Relaxed structures: Pt4SSe2Te5

One point defect at a time was put into Pt4SSe2Te5: Se vacancy (site 2 of 2); Pt vacancy (site 2 of 4). The perfect cell has 36 atoms. Its lattice was held, and the atoms relaxed.

Pt4SSe2Te5 (P3m1), relaxed in r2SCAN+rVV10:
{"group": "P3m1", "cell": {"a": 3.921, "c": 20.71}, "sites": [["Pt", "1a", 0, 0, 0.0091], ["Pt", "1a", 0, 0, 0.2313], ["Pt", "1a", 0, 0, 0.4963], ["Pt", "1a", 0, 0, 0.7635], ["S", "1b", "1/3", "2/3", 0.1765], ["Se", "1c", "2/3", "1/3", 0.0696], ["Se", "1c", "2/3", "1/3", 0.8243], ["Te", "1b", "1/3", "2/3", 0.4277], ["Te", "1b", "1/3", "2/3", 0.697], ["Te", "1b", "1/3", "2/3", 0.9435], ["Te", "1c", "2/3", "1/3", 0.2961], ["Te", "1c", "2/3", "1/3", 0.5651]]}

Pt4SSe2Te5 (P3m1), relaxed in rVV10:
{"group": "P3m1", "cell": {"a": 4.002, "c": 21.037}, "sites": [["Pt", "1a", 0, 0, 0.0094], ["Pt", "1a", 0, 0, 0.2311], ["Pt", "1a", 0, 0, 0.4964], ["Pt", "1a", 0, 0, 0.7632], ["S", "1b", "1/3", "2/3", 0.1761], ["Se", "1c", "2/3", "1/3", 0.0703], ["Se", "1c", "2/3", "1/3", 0.8245], ["Te", "1b", "1/3", "2/3", 0.4274], ["Te", "1b", "1/3", "2/3", 0.6964], ["Te", "1b", "1/3", "2/3", 0.9433], ["Te", "1c", "2/3", "1/3", 0.2963], ["Te", "1c", "2/3", "1/3", 0.5656]]}

A neutral Se vacancy (site 2 of 2) in Pt4SSe2Te5 (P3m1), 36-atom cell, relaxed in r2SCAN+rVV10:
{"group": "P31m", "cell": {"a": 6.791, "c": 20.71}, "sites": [["Pt", "3c", 0, 0.66, 0.9913], ["Pt", "3c", 0, 0.6642, 0.2361], ["Pt", "3c", 0, 0.6655, 0.7692], ["Pt", "3c", 0, 0.6659, 0.5039], ["S", "3c", 0, 0.3318, 0.8247], ["Se", "1a", 0, 0, 0.1717], ["Se", "2b", "1/3", "2/3", 0.1758], ["Se", "2b", "1/3", "2/3", 0.9318], ["Te", "1a", 0, 0, 0.4347], ["Te", "1a", 0, 0, 0.7058], ["Te", "2b", "1/3", "2/3", 0.4353], ["Te", "2b", "1/3", "2/3", 0.7043], ["Te", "3c", 0, 0.3178, 0.0547], ["Te", "3c", 0, 0.3305, 0.3022], ["Te", "3c", 0, 0.3331, 0.5724]]}

A neutral Se vacancy (site 2 of 2) in Pt4SSe2Te5 (P3m1), 36-atom cell, relaxed in rVV10:
{"group": "P31m", "cell": {"a": 6.932, "c": 21.037}, "sites": [["Pt", "3c", 0, 0.66, 0.9907], ["Pt", "3c", 0, 0.6639, 0.236], ["Pt", "3c", 0, 0.6655, 0.7698], ["Pt", "3c", 0, 0.6659, 0.5039], ["S", "3c", 0, 0.3331, 0.8254], ["Se", "1a", 0, 0, 0.1713], ["Se", "2b", "1/3", "2/3", 0.1752], ["Se", "2b", "1/3", "2/3", 0.9309], ["Te", "1a", 0, 0, 0.4343], ["Te", "1a", 0, 0, 0.7061], ["Te", "2b", "1/3", "2/3", 0.4349], ["Te", "2b", "1/3", "2/3", 0.7045], ["Te", "3c", 0, 0.3168, 0.0546], ["Te", "3c", 0, 0.3302, 0.3026], ["Te", "3c", 0, 0.3332, 0.5729]]}

A neutral Pt vacancy (site 2 of 4) in Pt4SSe2Te5 (P3m1), 36-atom cell, relaxed in r2SCAN+rVV10:
{"group": "P31m", "cell": {"a": 6.791, "c": 20.71}, "sites": [["Pt", "1a", 0, 0, 0.4947], ["Pt", "1a", 0, 0, 0.7712], ["Pt", "1a", 0, 0, 0.9958], ["Pt", "2b", "1/3", "2/3", 0.2371], ["Pt", "2b", "1/3", "2/3", 0.4948], ["Pt", "2b", "1/3", "2/3", 0.771], ["Pt", "2b", "1/3", "2/3", 0.9986], ["S", "3c", 0, 0.6665, 0.8261], ["Se", "3c", 0, 0.3347, 0.9383], ["Se", "3c", 0, 0.359, 0.1737], ["Te", "3c", 0, 0.3329, 0.7061], ["Te", "3c", 0, 0.3365, 0.425], ["Te", "3c", 0, 0.6673, 0.0645], ["Te", "3c", 0, 0.6684, 0.5632], ["Te", "3c", 0, 0.6742, 0.3027]]}

A neutral Pt vacancy (site 2 of 4) in Pt4SSe2Te5 (P3m1), 36-atom cell, relaxed in rVV10:
{"group": "P31m", "cell": {"a": 6.932, "c": 21.037}, "sites": [["Pt", "1a", 0, 0, 0.4982], ["Pt", "1a", 0, 0, 0.7696], ["Pt", "1a", 0, 0, 0.9937], ["Pt", "2b", "1/3", "2/3", 0.2374], ["Pt", "2b", "1/3", "2/3", 0.4985], ["Pt", "2b", "1/3", "2/3", 0.7694], ["Pt", "2b", "1/3", "2/3", 0.9961], ["S", "3c", 0, 0.6665, 0.8249], ["Se", "3c", 0, 0.3348, 0.9354], ["Se", "3c", 0, 0.3578, 0.174], ["Te", "3c", 0, 0.3329, 0.7043], ["Te", "3c", 0, 0.3366, 0.4281], ["Te", "3c", 0, 0.6671, 0.0627], ["Te", "3c", 0, 0.6682, 0.5672], ["Te", "3c", 0, 0.6756, 0.3031]]}
